Crystal record: WIr2In (P4/mmm)

The starting structure is a calculated one from the Alexandria database (agm003179817).

Method
Structure relaxed by r2SCAN in our DFT code. Also run on that structure: the hybrid HSE06 (our DFT code). Relaxed separately: PBEsol (our DFT code) and r2SCAN+SOC (our DFT code).

Computing times, on virtual CPUs of a shared AMD EPYC server
Method | k-points | One run
r2SCAN (our DFT code) | 12×12×5 | 32 s on 1 CPU
r2SCAN (VASP) | 12×12×5 | not given
PBEsol (our DFT code) | 12×12×5 | 16 s on 1 CPU
r2SCAN+SOC (our DFT code) | 12×12×5 | 45 s on 1 CPU
OFR2 (VASP) | 12×12×5 | not given
HSE06 (our DFT code) | 11×11×5 | 29 s on 4 CPUs
HSE12 (our DFT code) | 11×11×5 | 36 s on 4 CPUs
One run is the wall time to compute the 4-atom cell from scratch, at fixed geometry with those k-points, plus any analysis of its bands, orbitals and charges, which differs between methods.

The Fermi velocity is from interpolated bands, which at times puts it 10 to 20% too low. HSE06 tends to make a metal's bands too wide and its moments too large, so a GGA is often nearer to measurement. The density of states is a broadened average over interpolated bands, and can be 20% or more from the value at the Fermi level itself.

Properties
Formation energy (eV/atom): r2SCAN gives −0.238, PBEsol gives −0.209, r2SCAN+SOC gives −0.217
Volume per atom (Å³): r2SCAN gives 15.81, PBEsol gives 15.62, r2SCAN+SOC gives 15.81
Bulk modulus (GPa): PBEsol gives 254
Density of states at E_F (states/eV per atom): r2SCAN gives 0.42, HSE06 gives 0.36, PBEsol gives 0.44, r2SCAN+SOC gives 0.45
Shear modulus (GPa): PBEsol gives 117
Debye temperature from elasticity (K): PBEsol gives 337
Highest phonon at Γ (cm⁻¹): PBEsol gives 204
Mean Fermi velocity (10⁵ m/s): r2SCAN gives 7.2, HSE06 gives 8.3, PBEsol gives 7.0, r2SCAN+SOC gives 6.6

It has no band gap in r2SCAN, and the states at the Fermi level are mainly Ir d and W d. It has none in HSE06 or HSE12 either.

Stability
At 0 K, PBEsol finds no imaginary vibration at the zone centre, though the machine-learned potential SevenNet-0 finds it unstable against strain.

Structure
The crystal is tetragonal, P4/mmm (No. 123), with a = 2.869 Å, c = 7.681 Å. Its sites are In 1d (1/2, 1/2, 1/2); W 1c (1/2, 1/2, 0); Ir 2g (0, 0, 0.234).